Relaxed structures: MnFeB8

A uniaxial stress strained MnFeB8 along [001]. Positive strain is tensile. Indices refer to the conventional cell of the ordered crystal (P2/m). The atoms and the rest of the lattice relaxed, so that the only stress is the imposed one.

MnFeB8 (P2/m), -1% uniaxial strain along [001], spin-polarized, relaxed in PBE:
{"group": "P2/m", "cell": {"a": 4.566, "b": 2.988, "c": 5.254, "beta": 90.1}, "sites": [["B", "2m", 0.1628, 0, 0.3697], ["B", "2m", 0.2426, 0, 0.686], ["B", "2n", 0.2558, 0.5, 0.1842], ["B", "2n", 0.3354, 0.5, 0.8694], ["Fe", "1a", 0, 0, 0], ["Mn", "1h", 0.5, 0.5, 0.5]]}

MnFeB8 (P2/m), -2% uniaxial strain along [001], spin-polarized, relaxed in PBE:
{"group": "P2/m", "cell": {"a": 4.575, "b": 2.993, "c": 5.201, "beta": 90.12}, "sites": [["B", "2m", 0.1619, 0, 0.3694], ["B", "2m", 0.244, 0, 0.6863], ["B", "2n", 0.2543, 0.5, 0.1845], ["B", "2n", 0.3365, 0.5, 0.8692], ["Fe", "1a", 0, 0, 0], ["Mn", "1h", 0.5, 0.5, 0.5]]}

MnFeB8 (P2/m), -3% uniaxial strain along [001], spin-polarized, relaxed in PBE:
{"group": "P2/m", "cell": {"a": 4.585, "b": 2.998, "c": 5.148, "beta": 90.15}, "sites": [["B", "2m", 0.1607, 0, 0.3694], ["B", "2m", 0.2458, 0, 0.6868], ["B", "2n", 0.2525, 0.5, 0.1849], ["B", "2n", 0.3378, 0.5, 0.8693], ["Fe", "1a", 0, 0, 0], ["Mn", "1h", 0.5, 0.5, 0.5]]}

MnFeB8 (P2/m), -3% uniaxial strain along [001], other dimensions held, spin-polarized, relaxed in PBE:
{"group": "P2/m", "cell": {"a": 4.559, "b": 2.983, "c": 5.148, "beta": 90.07}, "sites": [["B", "2m", 0.1605, 0, 0.3699], ["B", "2m", 0.2458, 0, 0.6869], ["B", "2n", 0.2525, 0.5, 0.1851], ["B", "2n", 0.3378, 0.5, 0.8697], ["Fe", "1a", 0, 0, 0], ["Mn", "1h", 0.5, 0.5, 0.5]]}
